Trigonal ZnIn2SiO6 from first principles

This crystal was built from ZnIn2GeO6 (R-3; itself made from LaAlO3 by substitution) by replacing Ge by Si.

PBE: plane-wave DFT (VASP), gave the structure
SevenNet-l3i5: machine-learned potential, relaxed for itself

Computing times, on virtual CPUs of a shared server
Method | k-points | One run
PBE (VASP) | 6×6×6 | 3.2 min on 1 CPU
SevenNet-l3i5 | n/a | 1 s on 1 CPU
One run is the wall time to compute the 10-atom cell from scratch, at fixed geometry with those k-points, plus any analysis of its bands, orbitals and charges, which differs between methods.

The crystal is trigonal (R-3). Its primitive cell in POSCAR format:
ZnIn2SiO6
1.0
2.6675 -1.5401 -4.391
-2.6675 -1.5401 -4.391
0 3.0802 -4.391
O Zn Si In
6 1 1 2
Direct
0.7899 0.1157 0.339
0.339 0.7899 0.1157
0.1157 0.339 0.7899
0.2101 0.8843 0.661
0.8843 0.661 0.2101
0.661 0.2101 0.8843
0.5 0.5 0.5
0 0 0
0.7734 0.7734 0.7734
0.2266 0.2266 0.2266

Zn has 6 O at 2.15 Å; In has 6 O at 2.11 to 2.41 Å; Si has 6 O at 1.82 Å.

Property | Method and value
Band gap (eV) | PBE gives 1.57
Formation energy (eV/atom) | PBE gives −1.745, SevenNet-l3i5 gives −1.745
Volume per atom (Å³) | PBE gives 10.82, SevenNet-l3i5 gives 10.84
Bulk modulus (GPa) | SevenNet-l3i5 gives 142
Harmonic-mean electron mass (m_e) | PBE gives 0.214

In PBE the gap is nearly direct; the valence edge is mainly O p; the conduction edge is mainly In s and O s.

At 0 K, SevenNet-l3i5 finds no imaginary vibration in a supercell of 80 atoms.